Relaxed structures: SnPtS3Se

In SnPtS3Se, every Sn atom was replaced by Zr, Hf or W. Each began in the structure of SnPtS3Se, and the atoms and the lattice relaxed within its symmetry.

SnPtS3Se (Cm), relaxed in r2SCAN+rVV10 (our DFT code):
{"group": "Cm", "cell": {"a": 13.2, "b": 3.635, "c": 6.29, "beta": 117.72}, "sites": [["Pt", "2a", 0.4986, 0.5, 0.0006], ["S", "2a", 0.1084, 0.5, 0.2533], ["S", "2a", 0.3782, 0.5, 0.1953], ["S", "2a", 0.3888, 0, 0.7446], ["Se", "2a", 0.1292, 0, 0.812], ["Sn", "2a", 0.4968, 0, 0.4941]]}

SnPtS3Se (Cm), relaxed in rVV10 (our DFT code):
{"group": "Cm", "cell": {"a": 12.984, "b": 3.715, "c": 6.445, "beta": 118.99}, "sites": [["Pt", "2a", 0.0016, 0, 0.9996], ["S", "2a", 0.1163, 0.5, 0.26], ["S", "2a", 0.1268, 0, 0.8102], ["S", "2a", 0.3869, 0, 0.7428], ["Se", "2a", 0.3651, 0.5, 0.1813], ["Sn", "2a", 0.0032, 0.5, 0.5062]]}

SnPtS3Se (Cm), relaxed in optB88-vdW (SIESTA):
{"group": "Cm", "cell": {"a": 13.19, "b": 3.71, "c": 6.433, "beta": 118.91}, "sites": [["Pt", "2a", 0.4981, 0.5, 0.0011], ["S", "2a", 0.1121, 0.5, 0.257], ["S", "2a", 0.3742, 0.5, 0.1878], ["S", "2a", 0.3845, 0, 0.7405], ["Se", "2a", 0.1341, 0, 0.819], ["Sn", "2a", 0.497, 0, 0.4946]]}

ZrPtS3Se (Cm), relaxed in r2SCAN+rVV10 (our DFT code):
{"group": "Cm", "cell": {"a": 13.41, "b": 3.621, "c": 6.0, "beta": 115.44}, "sites": [["Pt", "2a", 0.4966, 0.5, 0.0178], ["S", "2a", 0.1014, 0.5, 0.9615], ["S", "2a", 0.1361, 0, 0.4603], ["S", "2a", 0.3763, 0, 0.03], ["Se", "2a", 0.3795, 0.5, 0.5604], ["Zr", "2a", 0.0101, 0.5, 0.47]]}

ZrPtS3Se (Cm), relaxed in rVV10 (our DFT code):
{"group": "Cm", "cell": {"a": 13.403, "b": 3.67, "c": 6.091, "beta": 116.69}, "sites": [["Pt", "2a", 0.4964, 0.5, 0.0178], ["S", "2a", 0.1039, 0.5, 0.9641], ["S", "2a", 0.1399, 0, 0.4716], ["S", "2a", 0.3726, 0, 0.0265], ["Se", "2a", 0.3762, 0.5, 0.5508], ["Zr", "2a", 0.011, 0.5, 0.4692]]}

ZrPtS3Se (Cm), relaxed in optB88-vdW (SIESTA):
{"group": "Cm", "cell": {"a": 13.444, "b": 3.659, "c": 6.054, "beta": 115.95}, "sites": [["Pt", "2a", 0.4969, 0.5, 0.019], ["S", "2a", 0.1042, 0.5, 0.9622], ["S", "2a", 0.1385, 0, 0.4694], ["S", "2a", 0.3733, 0, 0.0292], ["Se", "2a", 0.3766, 0.5, 0.551], ["Zr", "2a", 0.0105, 0.5, 0.4693]]}

HfPtS3Se (Cm), relaxed in rVV10 (our DFT code):
{"group": "Cm", "cell": {"a": 13.407, "b": 3.656, "c": 6.097, "beta": 116.89}, "sites": [["Hf", "2a", 0.0106, 0.5, 0.4737], ["Pt", "2a", 0.4968, 0.5, 0.015], ["S", "2a", 0.1047, 0.5, 0.9621], ["S", "2a", 0.1376, 0, 0.4711], ["S", "2a", 0.3745, 0, 0.0297], ["Se", "2a", 0.3759, 0.5, 0.5484]]}

HfPtS3Se (Cm), relaxed in optB88-vdW (SIESTA):
{"group": "Cm", "cell": {"a": 13.433, "b": 3.644, "c": 6.055, "beta": 116.16}, "sites": [["Hf", "2a", 0.0101, 0.5, 0.473], ["Pt", "2a", 0.4973, 0.5, 0.0164], ["S", "2a", 0.1048, 0.5, 0.9597], ["S", "2a", 0.1363, 0, 0.4695], ["S", "2a", 0.3749, 0, 0.0327], ["Se", "2a", 0.3765, 0.5, 0.5486]]}

WPtS3Se (Cm), unstable to distortion according to a learned potential, relaxed in rVV10 (our DFT code):
{"group": "Cm", "cell": {"a": 12.948, "b": 3.436, "c": 6.153, "beta": 116.45}, "sites": [["Pt", "2a", 0.001, 0, 0.0311], ["S", "2a", 0.1066, 0.5, 0.9337], ["S", "2a", 0.1433, 0, 0.4987], ["S", "2a", 0.3678, 0, 0.0437], ["Se", "2a", 0.3798, 0.5, 0.5442], ["W", "2a", 0.0015, 0.5, 0.4485]]}

WPtS3Se (Cm), unstable to distortion according to a learned potential, relaxed in optB88-vdW (SIESTA):
{"group": "Cm", "cell": {"a": 13.074, "b": 3.429, "c": 6.096, "beta": 116.4}, "sites": [["Pt", "2a", 0.002, 0, 0.0327], ["S", "2a", 0.1071, 0.5, 0.9328], ["S", "2a", 0.1415, 0, 0.4972], ["S", "2a", 0.3679, 0, 0.0437], ["Se", "2a", 0.3797, 0.5, 0.5443], ["W", "2a", 0.0019, 0.5, 0.4493]]}
